Relaxed structures: ZrTiO4

In ZrTiO4, one Zr atom in 5 was replaced by Y, Er or Hf. All runs used one cell of 30 atoms, in which the atoms and the lattice relaxed.

Y substituting for Zr in ZrTiO4 (I-4m2), 1 in 5, relaxed in PBE (VASP):
{"group": "I-4", "cell": {"a": 8.82, "c": 10.338}, "sites": [["O", "4e", 0, 0, 0.2288], ["O", "4f", 0, 0.5, 0.5557], ["O", "8g", 0.0929, 0.7029, 0.2808], ["O", "8g", 0.1001, 0.6972, 0.7123], ["O", "8g", 0.1025, 0.2013, 0.4457], ["O", "8g", 0.1073, 0.2064, 0.0656], ["Ti", "2d", 0, 0.5, 0.75], ["Ti", "8g", 0.0972, 0.1984, 0.2507], ["Y", "2a", 0, 0, 0], ["Zr", "8g", 0.0974, 0.7004, 0.4992]]}

Hf substituting for Zr in ZrTiO4 (I-4m2), 1 in 5, relaxed in PBE (VASP):
{"group": "I-4", "cell": {"a": 8.76, "c": 10.24}, "sites": [["Hf", "2a", 0, 0, 0], ["O", "4e", 0, 0, 0.2106], ["O", "4f", 0, 0.5, 0.5565], ["O", "8g", 0.0994, 0.1993, 0.4428], ["O", "8g", 0.0995, 0.7005, 0.714], ["O", "8g", 0.0998, 0.1993, 0.0544], ["O", "8g", 0.1014, 0.6995, 0.287], ["Ti", "2d", 0, 0.5, 0.75], ["Ti", "8g", 0.1009, 0.1999, 0.2492], ["Zr", "8g", 0.1006, 0.7001, 0.5001]]}
